Mo5RuAl2 (P-4m2)

The starting structure is that of Mo3Al (Pm-3n), with 1/6 of the Mo replaced by Ru in one ordered arrangement.

How was it computed?
We optimised the atoms and lattice with plane-wave PBEsol in GPAW, keeping the symmetry. For comparison we relaxed it with the machine-learned potential SevenNet-0.

Computing times, on virtual CPUs of a shared server
Method | k-points | One run
PBEsol (GPAW) | 8×8×8 | 3.5 min on 2 CPUs
SCAN (VASP) | 8×8×8 | not given
SevenNet-0 | n/a | under 1 s on 1 CPU
One run is the wall time to compute the 8-atom cell from scratch, at fixed geometry with those k-points, plus any analysis of its bands, orbitals and charges, which differs between methods.

The density of states is a broadened average over interpolated bands, and can be 20% or more from the value at the Fermi level itself. The k-mesh alone can make changes of about 3% in the density of states, so its trend here is hardly resolved.

Where are the atoms?
The crystal is tetragonal (P-4m2). Its primitive cell in fractional coordinates:
a, b, c = 4.891, 4.891, 4.916 Å; α, β, γ = 90°, 90°, 90°
Al 0.5 0 0.7594
Al 0 0.5 0.2406
Mo 0 0 0.5
Mo 0.249 0.5 0.7443
Mo 0.751 0.5 0.7443
Mo 0.5 0.751 0.2557
Mo 0.5 0.249 0.2557
Ru 0 0 0

What does the calculation predict?
Property | Method and value
Formation energy (eV/atom) | PBEsol gives −0.219, SevenNet-0 gives −0.291
Volume per atom (Å³) | PBEsol gives 14.70, SevenNet-0 gives 15.27
Bulk modulus (GPa) | SevenNet-0 gives 241
Density of states at E_F (states/eV per atom) | PBEsol gives 0.59

It has no band gap in PBEsol, and the states at the Fermi level are mainly Mo d. With 11×11×11 k-points in place of 8×8×8, PBEsol gives a density of states at E_F of 0.53 states/eV per atom.

What is known of its stability?
At 0 K, SevenNet-0 finds no imaginary vibration in a supercell of 64 atoms.